Relaxed structures: InGaN2

Biaxial strain was applied to InGaN2 in the (001) plane. Positive strain is tensile. The atoms and the rest of the lattice relaxed, so that the only stress is the imposed one.

InGaN2 (P-4m2), -1% biaxial strain in the (001) plane, relaxed in PBE (Quantum ESPRESSO):
{"group": "P-4m2", "cell": {"a": 3.346, "c": 4.896}, "sites": [["Ga", "1d", 0, 0, 0.5], ["In", "1b", 0.5, 0.5, 0], ["N", "2g", 0, 0.5, 0.7207]]}

InGaN2 (P-4m2), -2% biaxial strain in the (001) plane, relaxed in PBE (Quantum ESPRESSO):
{"group": "P-4m2", "cell": {"a": 3.312, "c": 4.949}, "sites": [["Ga", "1d", 0, 0, 0.5], ["In", "1b", 0.5, 0.5, 0], ["N", "2g", 0, 0.5, 0.721]]}

InGaN2 (P-4m2), -3% biaxial strain in the (001) plane, relaxed in PBE (Quantum ESPRESSO):
{"group": "P-4m2", "cell": {"a": 3.279, "c": 5.0}, "sites": [["Ga", "1d", 0, 0, 0.5], ["In", "1b", 0.5, 0.5, 0], ["N", "2g", 0, 0.5, 0.7212]]}

InGaN2 (P-4m2), -3% biaxial strain in the (001) plane, other dimensions held, relaxed in PBE (Quantum ESPRESSO):
{"group": "P-4m2", "cell": {"a": 3.279, "c": 4.843}, "sites": [["Ga", "1d", 0, 0, 0.5], ["In", "1b", 0.5, 0.5, 0], ["N", "2g", 0, 0.5, 0.7203]]}
